Tetragonal MgZn2WN4 from first principles

The starting structure is a calculated one from the Alexandria database (agm004852933).

Method
Structure relaxed by r2SCAN in the program VASP. Also run on that structure: the hybrid HSE06 (VASP). Relaxed separately: PBEsol (VASP) and the machine-learned potential PET-MAD-S 1.6.

Computing times, on virtual CPUs of a shared Intel Xeon server
Method | k-points | One run
r2SCAN (VASP) | 10×10×10 | not given
r2SCAN (GPAW) | 10×10×10 | 18 min on 8 CPUs
PBEsol (VASP) | 10×10×10 | not given
MS-B86bl (VASP) | 10×10×10 | not given
mBJ (VASP) | 10×10×10 | not given
HSE06 (VASP) | 6×6×6 | not given
PET-MAD-S 1.6 | n/a | under 1 s on 1 CPU
One run is the wall time to compute the 8-atom cell from scratch, at fixed geometry with those k-points, plus any analysis of its bands, orbitals and charges, which differs between methods.

Spin-orbit coupling is left out of the properties listed below, though the crystal holds W.

Properties
Property | r2SCAN | HSE06 | PBEsol | PET-MAD-S 1.6
Band gap (eV) | 2.65 | 3.55 | 2.24 | n/a
Formation energy (eV/atom) | −0.657 | n/a | −0.549 | −0.660
Volume per atom (Å³) | 12.41 | n/a | 12.32 | 12.33
Bulk modulus (GPa) | n/a | n/a | n/a | 143
Harmonic-mean electron mass (m_e) | 0.651 | n/a | 0.602 | n/a

In r2SCAN the gap is direct; the valence edge is mainly N p and Zn d; the conduction edge is mainly W d and Zn s. mBJ in the program VASP disagrees on the harmonic-mean electron mass, giving 0.819 m_e.

Stability
At 0 K, PET-MAD-S 1.6 finds no imaginary vibration in a supercell of 64 atoms.

Structure
data_MgZn2WN4
_symmetry_space_group_name_H-M 'I-42m'
_symmetry_Int_Tables_number 121
_cell_length_a 4.701
_cell_length_b 4.701
_cell_length_c 8.984
_cell_angle_alpha 90
_cell_angle_beta 90
_cell_angle_gamma 90
loop_
_atom_site_label
_atom_site_fract_x
_atom_site_fract_y
_atom_site_fract_z
N1 0.2688 0.2688 0.1196
Mg1 0 0 0
Zn1 0 0.5 0.25
W1 0 0 0.5

Mg has 4 N at 2.09 Å; Zn has 4 N at 2.04 Å; W has 4 N at 1.88 Å.